Relaxed structures: Mn2Cr3GaS8

One point defect at a time was put into Mn2Cr3GaS8: Cr-on-S antisite (next to 2 Cr, 1 Ga and 1 Mn); Cr vacancy; Cr-on-Mn antisite. The perfect cell has 28 atoms. Its lattice was held, and the atoms relaxed.

Mn2Cr3GaS8 (R-3m), spin-polarized, relaxed in PBEsol:
{"group": "R-3m", "cell": {"a": 6.985, "c": 17.361}, "sites": [["Cr", "9d", 0, 0.5, 0.5], ["Ga", "3a", 0, 0, 0], ["Mn", "6c", 0, 0, 0.3741], ["S", "6c", 0, 0, 0.2395], ["S", "18h", 0.0236, 0.5118, 0.7566]]}

A neutral Cr-on-S antisite (next to 2 Cr, 1 Ga and 1 Mn) in Mn2Cr3GaS8 (R-3m), 28-atom cell, spin-polarized, relaxed in PBEsol:
28
Lattice="3.4927 6.0496 0 3.4927 -6.0496 0 -3.4927 2.0165 -11.5743" pbc="T T T"
Ga 3.363 2.091 -11.449
Mn -0.049 0.028 -11.064
S -1.901 1.097 -10.067
S -0.013 -2.081 -10.01
S 1.796 1.051 -10.01
S -0.047 4.06 -9.987
Cr 1.713 3.044 -8.71
Cr 1.722 -2.975 -8.642
Cr 3.437 -0.004 -8.642
S 1.818 -1.05 -7.408
S 3.431 2.052 -7.393
S 0.008 2.223 -7.304
S 1.571 4.931 -7.304
Mn -0.019 0.011 -6.675
Ga 0.807 3.567 -5.332
Mn 3.349 2.1 -4.925
S 1.847 -2.964 -4.358
S 3.49 -0.118 -4.358
S -0.011 0.006 -4.319
Cr 1.781 -1.029 -3.086
Cr 2.072 2.837 -3.121
Cr 3.178 -4.218 -2.992
Cr 5.242 -0.643 -2.992
S 3.625 -2.093 -1.887
S 1.606 0.968 -1.79
S 3.457 4.175 -1.79
S 5.273 0.989 -1.452
Mn 3.335 2.107 -0.761

A neutral Cr vacancy in Mn2Cr3GaS8 (R-3m), 28-atom cell, spin-polarized, relaxed in PBEsol:
{"group": "C2/m", "cell": {"a": 12.099, "b": 6.985, "c": 12.257, "beta": 109.21}, "sites": [["Cr", "2d", 0, 0.5, 0.5], ["Cr", "4e", 0.25, 0.25, 0], ["Cr", "4f", 0.25, 0.25, 0.5], ["Ga", "4i", 0.2424, 0, 0.2441], ["Mn", "4i", 0.0655, 0.5, 0.1864], ["Mn", "4i", 0.0664, 0, 0.6937], ["S", "4i", 0.1296, 0.5, 0.3894], ["S", "4i", 0.1378, 0, 0.3847], ["S", "4i", 0.1386, 0.5, 0.8836], ["S", "4i", 0.1397, 0, 0.8869], ["S", "8j", 0.1281, 0.2681, 0.6164], ["S", "8j", 0.131, 0.2481, 0.1167]]}

A neutral Cr-on-Mn antisite in Mn2Cr3GaS8 (R-3m), 28-atom cell, spin-polarized, relaxed in PBEsol:
28
Lattice="3.4927 6.0496 0 3.4927 -6.0496 0 -3.4927 2.0165 -11.5743" pbc="T T T"
Mn 0 0 -10.867
S 0 -2.16 -10.014
S -1.871 1.08 -10.014
S 1.871 1.08 -10.014
S 0 4.033 -9.942
Cr -1.748 3.024 -8.682
Cr 1.748 3.024 -8.682
Cr 0 6.052 -8.682
S 1.866 -1.077 -7.353
S 3.493 2.017 -7.406
S 0 2.154 -7.353
S 1.627 4.972 -7.353
Mn 0 0 -6.486
Ga 0 4.033 -5.8
Cr 3.493 2.017 -5.068
S 1.862 -2.958 -4.232
S 3.493 -0.134 -4.232
S 0 0 -4.152
S 1.631 3.092 -4.232
Cr 3.493 -4.033 -2.889
Cr 1.747 -1.008 -2.889
Cr 5.239 -1.008 -2.889
S 3.493 -2.017 -1.628
S 1.626 0.939 -1.563
S 5.359 0.939 -1.563
S 3.493 4.172 -1.563
Mn 3.493 2.017 -0.703
Ga 0 0 -0.001
